Relaxed structures: HfTi2C

In HfTi2C, every Ti atom was replaced by V, Zr or Nb. Each began in the structure of HfTi2C, and the atoms and the lattice relaxed within its symmetry.

HfV2C (Cmmm), relaxed in PBEsol (our DFT code):
{"group": "Cmmm", "cell": {"a": 4.534, "b": 8.01, "c": 2.916}, "sites": [["C", "2b", 0, 0.5, 0], ["Hf", "2a", 0, 0, 0], ["V", "4j", 0, 0.3286, 0.5]]}

HfV2C (Cmmm), relaxed in LDA (VASP):
{"group": "Cmmm", "cell": {"a": 4.494, "b": 7.932, "c": 2.897}, "sites": [["C", "2b", 0, 0.5, 0], ["Hf", "2a", 0, 0, 0], ["V", "4j", 0, 0.327, 0.5]]}

HfZr2C (Cmmm), relaxed in PBEsol (our DFT code):
{"group": "Cmmm", "cell": {"a": 4.607, "b": 9.655, "c": 3.26}, "sites": [["C", "2b", 0, 0.5, 0], ["Hf", "2a", 0, 0, 0], ["Zr", "4j", 0, 0.3414, 0.5]]}

HfZr2C (Cmmm), relaxed in LDA (VASP):
{"group": "Cmmm", "cell": {"a": 4.576, "b": 9.524, "c": 3.237}, "sites": [["C", "2b", 0, 0.5, 0], ["Hf", "2a", 0, 0, 0], ["Zr", "4j", 0, 0.3394, 0.5]]}

HfNb2C (Cmmm), relaxed in PBEsol (our DFT code):
{"group": "Cmmm", "cell": {"a": 4.691, "b": 8.699, "c": 3.075}, "sites": [["C", "2b", 0, 0.5, 0], ["Hf", "2a", 0, 0, 0], ["Nb", "4j", 0, 0.3284, 0.5]]}

HfNb2C (Cmmm), relaxed in LDA (VASP):
{"group": "Cmmm", "cell": {"a": 4.656, "b": 8.674, "c": 3.069}, "sites": [["C", "2b", 0, 0.5, 0], ["Hf", "2a", 0, 0, 0], ["Nb", "4j", 0, 0.3272, 0.5]]}

HfV2C (Cmmm), held on the lattice of HfTi2C, spin-polarized, relaxed in r2SCAN (our DFT code):
{"group": "Cmmm", "cell": {"a": 4.616, "b": 8.761, "c": 3.088}, "sites": [["C", "2b", 0, 0.5, 0], ["Hf", "2a", 0, 0, 0], ["V", "4j", 0, 0.3409, 0.5]]}

HfV2C (Cmmm), held on the lattice of HfTi2C, spin-polarized, relaxed in PBEsol (our DFT code):
{"group": "Cmmm", "cell": {"a": 4.577, "b": 8.67, "c": 3.061}, "sites": [["C", "2b", 0, 0.5, 0], ["Hf", "2a", 0, 0, 0], ["V", "4j", 0, 0.3421, 0.5]]}

HfV2C (Cmmm), held on the lattice of HfTi2C, spin-polarized, relaxed in LDA (VASP):
{"group": "Cmmm", "cell": {"a": 4.533, "b": 8.561, "c": 3.039}, "sites": [["C", "2b", 0, 0.5, 0], ["Hf", "2a", 0, 0, 0], ["V", "4j", 0, 0.3398, 0.5]]}
